Triclinic Al5GaAs5Se from first principles

This crystal was built from Sc6As5Se (C2/m) by replacing 83.3% of the Sc by Al in an ordered pattern, then replacing Sc by Ga.

Method
We optimised the atoms and lattice with plane-wave r2SCAN. For comparison we relaxed it with the hybrid HSE06, PBEsol and the machine-learned potential PET-OMat-S.

Computing times, on virtual CPUs of a shared Intel Xeon server
Method | k-points | One run
r2SCAN | 6×6×5 | 3.8 min on 2 CPUs
PBEsol | 6×6×5 | 4.5 min on 1 CPU
r2SCAN+SOC | 6×6×5 | 5 min on 4 CPUs
HSE06 | 6×6×5 | 2.4 min on 12 CPUs
PET-OMat-S | n/a | under 1 s on 1 CPU
One run is the wall time to compute the 12-atom cell from scratch, at fixed geometry with those k-points, plus any analysis of its bands, orbitals and charges, which differs between methods.

HSE06 tends to make a metal's bands too wide and its moments too large, so a GGA is often nearer to measurement. The density of states is a broadened average over interpolated bands, and can be 20% or more from the value at the Fermi level itself.

Structure
The crystal is triclinic (P1). Its primitive cell in extended XYZ format, in Å:
12
Lattice="3.2387 -5.6499 0.021 3.2164 5.6369 -0.0112 -2.1434 -0.0132 6.1021" pbc="T T T"
Al -0.031 -0.015 4.586
Al 4.362 -0.039 1.533
Al 1.057 1.91 1.493
Al 3.254 1.899 4.622
Al 1.055 -1.93 1.485
Ga 3.293 -2.006 4.691
As 1.099 -5.62 6.109
As 3.188 -1.834 0.028
As 3.251 1.796 0.012
As 2.139 -3.775 3.058
As 2.179 3.752 3.012
Se 2.107 0.068 3.007

Properties
Formation energy (eV/atom): r2SCAN gives −0.317, HSE06 gives −0.327, PBEsol gives −0.285, PET-OMat-S gives −0.240
Volume per atom (Å³): r2SCAN gives 18.53, HSE06 gives 18.43, PBEsol gives 18.34, PET-OMat-S gives 19.03
Bulk modulus (GPa): PET-OMat-S gives 78
Density of states within 0.4 eV of E_F (states/eV per atom): r2SCAN gives 0.29, HSE06 gives 0.24, PBEsol gives 0.33

It has no band gap in r2SCAN. It has none in HSE06 either.

Stability
At 0 K, PET-OMat-S finds no imaginary vibration at the zone centre.